Relaxed structures: Ba2Au5Ga

The outermost plane of Au on both faces of a (100) film of Ba2Au5Ga was replaced by Cu, Zn or Ag. The film has 24 atoms in its cell. They relaxed, at the in-plane lattice that an earlier step gave it.

A (100) film of Ba2Au5Ga, about 10 Å thick (on the ordered crystal's own axes), relaxed in PBEsol:
24
Lattice="9.8625 0 0 0 6.4957 0 0 0 22.4687" pbc="T T F"
Au 2.54 1.385 6.519
Au 2.54 5.111 6.519
Au 4.087 3.248 7.788
Ba 0.07 0 7.942
Ba 4.859 0 8.15
Ga 6.498 3.248 8.364
Au 2.336 1.813 9.445
Au 2.336 4.683 9.445
Au 7.359 1.4 9.778
Au 7.359 5.096 9.778
Ga 1.982 0 11.234
Au 9.301 0 11.234
Ba 4.754 3.248 11.234
Ba 9.804 3.248 11.234
Au 7.359 1.4 12.69
Au 7.359 5.096 12.69
Au 2.336 1.813 13.024
Au 2.336 4.683 13.024
Ga 6.498 3.248 14.105
Ba 4.859 0 14.319
Ba 0.07 0 14.526
Au 4.087 3.248 14.68
Au 2.54 1.385 15.95
Au 2.54 5.111 15.95

A (100) film of Ba2Au5Ga, about 10 Å thick (on the ordered crystal's own axes), relaxed in r2SCAN:
24
Lattice="9.8625 0 0 0 6.4957 0 0 0 22.4687" pbc="T T F"
Au 2.473 1.435 6.423
Au 2.473 5.06 6.423
Au 4.152 3.248 7.736
Ba 4.953 0 7.808
Ba 9.849 0 7.858
Ga 6.683 3.248 8.04
Au 2.382 1.765 9.392
Au 2.382 4.73 9.392
Au 7.294 1.433 9.705
Au 7.294 5.063 9.705
Ga 1.87 0 11.234
Au 9.184 0 11.234
Ba 4.773 3.248 11.234
Ba 9.833 3.248 11.234
Au 7.294 1.433 12.764
Au 7.294 5.063 12.764
Au 2.382 1.765 13.077
Au 2.382 4.73 13.077
Ga 6.683 3.248 14.429
Ba 9.849 0 14.61
Ba 4.953 0 14.661
Au 4.152 3.248 14.733
Au 2.473 1.435 16.045
Au 2.473 5.06 16.045

A (100) film of Ba2Au5Ga, about 10 Å thick (on the ordered crystal's own axes), with Cu for the outermost Au, relaxed in PBEsol:
24
Lattice="9.8625 0 0 0 6.4957 0 0 0 22.4321" pbc="T T F"
Cu 2.631 1.209 6.818
Cu 2.631 5.287 6.818
Au 3.982 3.248 7.679
Ba 9.823 0 7.991
Ba 4.991 0 8.228
Ga 6.437 3.248 8.287
Au 2.341 1.764 9.372
Au 2.341 4.732 9.372
Au 7.363 1.47 9.774
Au 7.363 5.026 9.774
Ga 1.915 0 11.216
Au 9.239 0 11.216
Ba 0.011 3.248 11.216
Ba 4.699 3.248 11.216
Au 7.363 1.47 12.659
Au 7.363 5.026 12.659
Au 2.341 1.764 13.06
Au 2.341 4.732 13.06
Ga 6.437 3.248 14.145
Ba 4.991 0 14.204
Ba 9.823 0 14.441
Au 3.982 3.248 14.753
Cu 2.631 1.209 15.614
Cu 2.631 5.287 15.614

A (100) film of Ba2Au5Ga, about 10 Å thick (on the ordered crystal's own axes), with Cu for the outermost Au, relaxed in r2SCAN:
24
Lattice="9.8625 0 0 0 6.4957 0 0 0 22.4321" pbc="T T F"
Cu 2.598 1.208 6.82
Cu 2.598 5.287 6.82
Au 4.047 3.248 7.694
Ba 5.211 0 7.789
Ga 6.712 3.248 7.839
Ba 9.674 0 7.958
Au 2.373 1.679 9.345
Au 2.373 4.816 9.345
Au 7.259 1.606 9.735
Au 7.259 4.89 9.735
Ga 1.747 0 11.216
Au 9.036 0 11.216
Ba 0.035 3.248 11.216
Ba 4.642 3.248 11.216
Au 7.259 1.606 12.697
Au 7.259 4.89 12.697
Au 2.373 1.679 13.088
Au 2.373 4.816 13.088
Ba 9.674 0 14.474
Ba 5.211 0 14.643
Ga 6.712 3.248 14.593
Au 4.047 3.248 14.738
Cu 2.598 1.208 15.612
Cu 2.598 5.287 15.612

A (100) film of Ba2Au5Ga, about 10 Å thick (on the ordered crystal's own axes), with Zn for the outermost Au, relaxed in PBEsol:
24
Lattice="9.8625 0 0 0 6.4957 0 0 0 22.4321" pbc="T T F"
Zn 2.347 1.979 6.818
Zn 2.347 4.517 6.818
Au 4.393 3.248 7.886
Ga 6.974 3.248 7.946
Ba 4.872 0 8.048
Ba 9.726 0 7.994
Au 2.375 1.805 9.484
Au 2.375 4.691 9.484
Au 7.27 1.437 9.719
Au 7.27 5.058 9.719
Ga 1.849 0 11.216
Au 9.161 0 11.216
Ba 4.896 3.248 11.216
Ba 9.726 3.248 11.216
Au 7.27 1.437 12.713
Au 7.27 5.058 12.713
Au 2.375 1.805 12.948
Au 2.375 4.691 12.948
Ba 4.872 0 14.384
Ba 9.726 0 14.438
Au 4.393 3.248 14.547
Ga 6.974 3.248 14.486
Zn 2.347 1.979 15.614
Zn 2.347 4.517 15.614

A (100) film of Ba2Au5Ga, about 10 Å thick (on the ordered crystal's own axes), with Zn for the outermost Au, relaxed in r2SCAN:
24
Lattice="9.8625 0 0 0 6.4957 0 0 0 22.4321" pbc="T T F"
Zn 2.33 1.992 6.718
Zn 2.33 4.504 6.718
Ba 4.953 0 7.844
Au 4.403 3.248 7.786
Ba 9.657 0 7.879
Ga 7.008 3.248 7.888
Au 2.378 1.744 9.38
Au 2.378 4.752 9.38
Au 7.258 1.46 9.703
Au 7.258 5.035 9.703
Ga 1.857 0 11.216
Au 9.159 0 11.216
Ba 4.81 3.248 11.216
Ba 9.798 3.248 11.216
Au 7.258 1.46 12.729
Au 7.258 5.035 12.729
Au 2.378 1.744 13.052
Au 2.378 4.752 13.052
Ga 7.008 3.248 14.544
Ba 4.953 0 14.588
Ba 9.657 0 14.553
Au 4.403 3.248 14.646
Zn 2.33 1.992 15.714
Zn 2.33 4.504 15.714

A (100) film of Ba2Au5Ga, about 10 Å thick (on the ordered crystal's own axes), with Ag for the outermost Au, relaxed in PBEsol:
24
Lattice="9.8625 0 0 0 6.4957 0 0 0 22.4321" pbc="T T F"
Ag 2.536 1.397 6.465
Ag 2.536 5.099 6.465
Au 4.108 3.248 7.755
Ba 9.826 0 8.002
Ba 4.913 0 8.2
Ga 6.54 3.248 8.301
Au 2.334 1.796 9.362
Au 2.334 4.7 9.362
Au 7.358 1.425 9.778
Au 7.358 5.07 9.778
Ga 1.974 0 11.216
Au 9.292 0 11.216
Ba 4.729 3.248 11.216
Ba 9.851 3.248 11.216
Au 7.358 1.425 12.654
Au 7.358 5.07 12.654
Au 2.334 1.796 13.07
Au 2.334 4.7 13.07
Ga 6.54 3.248 14.131
Ba 4.913 0 14.232
Ba 9.826 0 14.43
Au 4.108 3.248 14.677
Ag 2.536 1.397 15.967
Ag 2.536 5.099 15.967

A (100) film of Ba2Au5Ga, about 10 Å thick (on the ordered crystal's own axes), with Ag for the outermost Au, relaxed in r2SCAN:
24
Lattice="9.8625 0 0 0 6.4957 0 0 0 22.4321" pbc="T T F"
Ag 2.463 1.447 6.432
Ag 2.463 5.048 6.432
Au 4.227 3.248 7.757
Ba 5.045 0 7.885
Ba 9.664 0 7.936
Ga 6.827 3.248 7.901
Au 2.365 1.748 9.31
Au 2.365 4.747 9.31
Au 7.27 1.513 9.743
Au 7.27 4.983 9.743
Ga 1.871 0 11.216
Au 9.164 0 11.216
Ba 0.012 3.248 11.216
Ba 4.704 3.248 11.216
Au 7.27 1.513 12.689
Au 7.27 4.983 12.689
Au 2.365 1.748 13.122
Au 2.365 4.747 13.122
Ba 5.045 0 14.547
Ba 9.664 0 14.496
Ga 6.827 3.248 14.531
Au 4.227 3.248 14.675
Ag 2.463 1.447 16
Ag 2.463 5.048 16
